Relaxed structures: Zr2VRu3Si3

A uniaxial stress strained Zr2VRu3Si3 along [100]. Positive strain is tensile. Indices refer to the conventional cell of the ordered crystal (Amm2). On the hexagonal axes of the simpler crystal in which V and Zr aren't told apart, [100] is of the type <0001>. The atoms and the rest of the lattice relaxed, so that the only stress is the imposed one.

Zr2VRu3Si3 (Amm2), -1.5% uniaxial strain along [100], spin-polarized, relaxed in PBEsol (VASP):
{"group": "Amm2", "cell": {"a": 3.583, "b": 11.153, "c": 6.649}, "sites": [["Ru", "2a", 0, 0, 0.2422], ["Ru", "4d", 0, 0.1253, 0.8777], ["Si", "2b", 0.5, 0, 0.9768], ["Si", "4d", 0, 0.1554, 0.5099], ["V", "2b", 0.5, 0, 0.5818], ["Zr", "4e", 0.5, 0.2036, 0.2119]]}

Zr2VRu3Si3 (Amm2), -3% uniaxial strain along [100], spin-polarized, relaxed in PBEsol (VASP):
{"group": "Amm2", "cell": {"a": 3.528, "b": 11.213, "c": 6.685}, "sites": [["Ru", "2a", 0, 0, 0.2418], ["Ru", "4d", 0, 0.1259, 0.8778], ["Si", "2b", 0.5, 0, 0.9767], ["Si", "4d", 0, 0.1548, 0.5104], ["V", "2b", 0.5, 0, 0.5833], ["Zr", "4e", 0.5, 0.2026, 0.2109]]}

Zr2VRu3Si3 (Amm2), -4.5% uniaxial strain along [100], spin-polarized, relaxed in PBEsol (VASP):
{"group": "Amm2", "cell": {"a": 3.474, "b": 11.284, "c": 6.723}, "sites": [["Ru", "2a", 0, 0, 0.2417], ["Ru", "4d", 0, 0.1267, 0.8775], ["Si", "2b", 0.5, 0, 0.9774], ["Si", "4d", 0, 0.1541, 0.5106], ["V", "2b", 0.5, 0, 0.5852], ["Zr", "4e", 0.5, 0.2019, 0.2097]]}

Zr2VRu3Si3 (Amm2), -4.5% uniaxial strain along [100], other dimensions held, spin-polarized, relaxed in PBEsol (VASP):
{"group": "Amm2", "cell": {"a": 3.474, "b": 11.091, "c": 6.616}, "sites": [["Ru", "2a", 0, 0, 0.2421], ["Ru", "4d", 0, 0.1266, 0.8774], ["Si", "2b", 0.5, 0, 0.9767], ["Si", "4d", 0, 0.1546, 0.5104], ["V", "2b", 0.5, 0, 0.5839], ["Zr", "4e", 0.5, 0.2026, 0.2108]]}
